Relaxed structures: Ca3Cu2Mn2Sb4

One point defect at a time was put into Ca3Cu2Mn2Sb4: Ca vacancy (9-fold site); Sb-on-Ca antisite (9-fold site). The perfect cell has 33 atoms. Its lattice was held, and the atoms relaxed.

A neutral Ca vacancy (9-fold site) in Ca3Cu2Mn2Sb4 (P-3m1), 33-atom cell, spin-polarized, relaxed in PBEsol:
{"group": "P31m", "cell": {"a": 7.586, "c": 15.448}, "sites": [["Ca", "1a", 0, 0, 0.2623], ["Ca", "1a", 0, 0, 0.9955], ["Ca", "2b", "1/3", "2/3", 0.2621], ["Ca", "2b", "1/3", "2/3", 0.7378], ["Ca", "2b", "1/3", "2/3", 0.9971], ["Cu", "3c", 0, 0.3336, 0.1306], ["Cu", "3c", 0, 0.6643, 0.8628], ["Mn", "3c", 0, 0.3402, 0.5562], ["Mn", "3c", 0, 0.6665, 0.4494], ["Sb", "3c", 0, 0.3304, 0.8679], ["Sb", "3c", 0, 0.3334, 0.3869], ["Sb", "3c", 0, 0.6671, 0.1317], ["Sb", "3c", 0, 0.6782, 0.6183]]}

A neutral Sb-on-Ca antisite (9-fold site) in Ca3Cu2Mn2Sb4 (P-3m1), 33-atom cell, spin-polarized, relaxed in PBEsol:
{"group": "P31m", "cell": {"a": 7.586, "c": 15.448}, "sites": [["Ca", "1a", 0, 0, 0.2645], ["Ca", "1a", 0, 0, 0.9995], ["Ca", "2b", "1/3", "2/3", 0.004], ["Ca", "2b", "1/3", "2/3", 0.2638], ["Ca", "2b", "1/3", "2/3", 0.7336], ["Cu", "3c", 0, 0.3338, 0.133], ["Cu", "3c", 0, 0.6838, 0.8483], ["Mn", "3c", 0, 0.3394, 0.5535], ["Mn", "3c", 0, 0.6671, 0.4483], ["Sb", "1a", 0, 0, 0.7544], ["Sb", "3c", 0, 0.3339, 0.3856], ["Sb", "3c", 0, 0.3481, 0.8741], ["Sb", "3c", 0, 0.6677, 0.1325], ["Sb", "3c", 0, 0.6763, 0.6175]]}
